Relaxed structures: Fe2Ni7

Films of Fe2Ni7 with (0001) faces were cut to different thicknesses. Each has the bulk's composition, and bare surfaces. Indices refer to the conventional cell of the ordered crystal (P-31m). On the cubic axes of the simpler crystal in which Fe and Ni aren't told apart, (0001) is of the type {111}. The in-plane lattice was held at the bulk's, and all atoms relaxed.

The (0001) surface of Fe2Ni7 (P-31m), 6.0 Å film, spin-polarized, relaxed in r2SCAN:
9
Lattice="4.3087 0 0 -2.1544 3.7315 0 0 0 16.9958" pbc="T T F"
Ni 2.869 0 6.523
Ni 0.72 1.246 6.523
Ni -1.435 2.485 6.523
Ni 0 0 8.498
Fe 2.154 1.244 8.498
Fe 0 2.488 8.498
Ni 1.439 0 10.473
Ni -0.72 1.246 10.473
Ni 1.435 2.485 10.473

The (0001) surface of Fe2Ni7 (P-31m), 6.0 Å film, spin-polarized, relaxed in PBEsol:
9
Lattice="4.2707 0 0 -2.1354 3.6985 0 0 0 16.9958" pbc="T T F"
Ni 2.836 0 6.525
Ni 0.717 1.243 6.525
Ni -1.418 2.456 6.525
Ni 0 0 8.498
Fe 2.135 1.233 8.498
Fe 0 2.466 8.498
Ni 1.435 0 10.471
Ni -0.717 1.243 10.471
Ni 1.418 2.456 10.471

The (0001) surface of Fe2Ni7 (P-31m), 12.0 Å film, spin-polarized, relaxed in r2SCAN:
18
Lattice="4.3087 0 0 -2.1544 3.7315 0 0 0 23.0166" pbc="T T F"
Ni 2.866 0 6.502
Ni 0.721 1.249 6.502
Ni -1.433 2.482 6.502
Ni 0 0 8.465
Fe 2.154 1.244 8.481
Fe 0 2.488 8.481
Ni 1.454 0 10.493
Ni -0.727 1.259 10.493
Ni 1.428 2.473 10.493
Ni 2.855 0 12.524
Ni 0.727 1.259 12.524
Ni -1.428 2.473 12.524
Fe 2.154 1.244 14.536
Fe 0 2.488 14.536
Ni 0 0 14.552
Ni 1.442 0 16.515
Ni -0.721 1.249 16.515
Ni 1.433 2.482 16.515

The (0001) surface of Fe2Ni7 (P-31m), 12.0 Å film, spin-polarized, relaxed in PBEsol:
18
Lattice="4.2707 0 0 -2.1354 3.6985 0 0 0 23.0166" pbc="T T F"
Ni 2.839 0 6.526
Ni 0.716 1.24 6.526
Ni -1.419 2.458 6.526
Ni 0 0 8.505
Fe 2.135 1.233 8.488
Fe 0 2.466 8.488
Ni 1.438 0 10.497
Ni -0.719 1.245 10.497
Ni 1.417 2.454 10.497
Ni 2.833 0 12.52
Ni 0.719 1.245 12.52
Ni -1.417 2.454 12.52
Ni 0 0 14.512
Fe 2.135 1.233 14.529
Fe 0 2.466 14.529
Ni 1.432 0 16.491
Ni -0.716 1.24 16.491
Ni 1.419 2.458 16.491

The (0001) surface of Fe2Ni7 (P-31m), 18.1 Å film, spin-polarized, relaxed in r2SCAN:
27
Lattice="4.3087 0 0 -2.1544 3.7315 0 0 0 29.0373" pbc="T T F"
Ni 2.866 0 6.49
Ni 0.721 1.249 6.49
Ni -1.433 2.482 6.49
Ni 0 0 8.452
Fe 2.154 1.244 8.465
Fe 0 2.488 8.465
Ni 1.452 0 10.476
Ni -0.726 1.257 10.476
Ni 1.429 2.474 10.476
Ni 2.856 0 12.508
Ni 0.726 1.258 12.508
Ni -1.428 2.473 12.508
Ni 0 0 14.519
Fe 2.154 1.244 14.519
Fe 0 2.488 14.519
Ni 1.453 0 16.529
Ni -0.726 1.258 16.529
Ni 1.428 2.473 16.529
Ni 2.857 0 18.561
Ni 0.726 1.257 18.561
Ni -1.429 2.474 18.561
Ni 0 0 20.585
Fe 2.154 1.244 20.572
Fe 0 2.488 20.572
Ni 1.443 0 22.548
Ni -0.721 1.249 22.548
Ni 1.433 2.482 22.548

The (0001) surface of Fe2Ni7 (P-31m), 18.1 Å film, spin-polarized, relaxed in PBEsol:
27
Lattice="4.2707 0 0 -2.1354 3.6985 0 0 0 29.0373" pbc="T T F"
Ni 2.839 0 6.524
Ni 0.716 1.24 6.524
Ni -1.419 2.458 6.524
Ni 0 0 8.507
Fe 2.135 1.233 8.486
Fe 0 2.466 8.486
Ni 1.437 0 10.496
Ni -0.718 1.244 10.496
Ni 1.417 2.454 10.496
Ni 2.834 0 12.52
Ni 0.718 1.244 12.52
Ni -1.417 2.454 12.52
Ni 0 0 14.519
Fe 2.135 1.233 14.519
Fe 0 2.466 14.519
Ni 1.437 0 16.517
Ni -0.718 1.244 16.517
Ni 1.417 2.454 16.517
Ni 2.834 0 18.542
Ni 0.718 1.244 18.542
Ni -1.417 2.454 18.542
Ni 0 0 20.53
Fe 2.135 1.233 20.551
Fe 0 2.466 20.551
Ni 1.432 0 22.513
Ni -0.716 1.24 22.513
Ni 1.419 2.458 22.513
